Relaxed structures: Ba2SrIrO6

In Ba2SrIrO6, every Ba atom was replaced by Ca, Cd, Eu or Pb. Each began in the structure of Ba2SrIrO6, and the atoms and the lattice relaxed within its symmetry.

Ba2SrIrO6 (Fm-3m), spin-polarized, not the ground state, unstable to distortion according to a learned potential, relaxed in PBEsol (VASP):
{"group": "Fm-3m", "cell": {"a": 8.548}, "sites": [["Ba", "8c", 0.25, 0.25, 0.25], ["Ir", "4b", 0, 0, 0.5], ["O", "24e", 0, 0, 0.2746], ["Sr", "4a", 0, 0, 0]]}

Ca2SrIrO6 (Fm-3m), held on the lattice of Ba2SrIrO6, spin-polarized, relaxed in PBEsol (VASP):
{"group": "Fm-3m", "cell": {"a": 8.548}, "sites": [["Ca", "8c", 0.25, 0.25, 0.25], ["Ir", "4b", 0, 0, 0.5], ["O", "24e", 0, 0, 0.2748], ["Sr", "4a", 0, 0, 0]]}
